SrCaPd4Al2 (P21/m)

This crystal was derived from SrPd2Al (Pmmn) by making a 2 + 2 superlattice of Sr and Ca (010) planes (on the ordered crystal's own axes).

Structure relaxed by r2SCAN in the program VASP. Relaxed separately: PBEsol (VASP) and the machine-learned potential MACE-MPA-0.

Computing times, on virtual CPUs of a shared Intel Xeon server
Method | k-points | One run
r2SCAN (VASP) | 7×5×2 | not given
r2SCAN (GPAW) | 7×5×2 | 6.6 min on 8 CPUs
PBEsol (VASP) | 7×5×2 | not given
MACE-MPA-0 | n/a | under 1 s on 1 CPU
One run is the wall time to compute the 16-atom cell from scratch, at fixed geometry with those k-points, plus any analysis of its bands, orbitals and charges, which differs between methods.

The density of states is a broadened average over interpolated bands, and can be 20% or more from the value at the Fermi level itself. The k-mesh alone can make changes of about 3% in the density of states, so its trend here is hardly resolved.

data_SrCaPd4Al2
_symmetry_space_group_name_H-M 'P21/m'
_symmetry_Int_Tables_number 11
_cell_length_a 5.85
_cell_length_b 4.304
_cell_length_c 13.41
_cell_angle_alpha 90
_cell_angle_beta 90
_cell_angle_gamma 90
loop_
_atom_site_label
_atom_site_fract_x
_atom_site_fract_y
_atom_site_fract_z
Al1 0.3813 0.75 0.1303
Al2 0.6482 0.25 0.3805
Ca1 0.1522 0.75 0.3766
Sr1 0.8639 0.25 0.1273
Pd1 0.3495 0.25 0.7186
Pd2 0.3675 0.25 0.2332
Pd3 0.3498 0.25 0.5178
Pd4 0.3673 0.25 0.0295

At 0 K, MACE-MPA-0 finds no imaginary vibration in a supercell of 64 atoms.

Property | Method and value
Formation energy (eV/atom) | r2SCAN gives −0.790, PBEsol gives −0.733, MACE-MPA-0 gives −0.763
Volume per atom (Å³) | r2SCAN gives 21.10, PBEsol gives 20.53, MACE-MPA-0 gives 21.61
Bulk modulus (GPa) | MACE-MPA-0 gives 46
Density of states within 0.4 eV of E_F (states/eV per atom) | r2SCAN gives 0.36, PBEsol gives 0.39

It has no band gap in r2SCAN, and the states at the Fermi level are mainly Pd d and Pd p.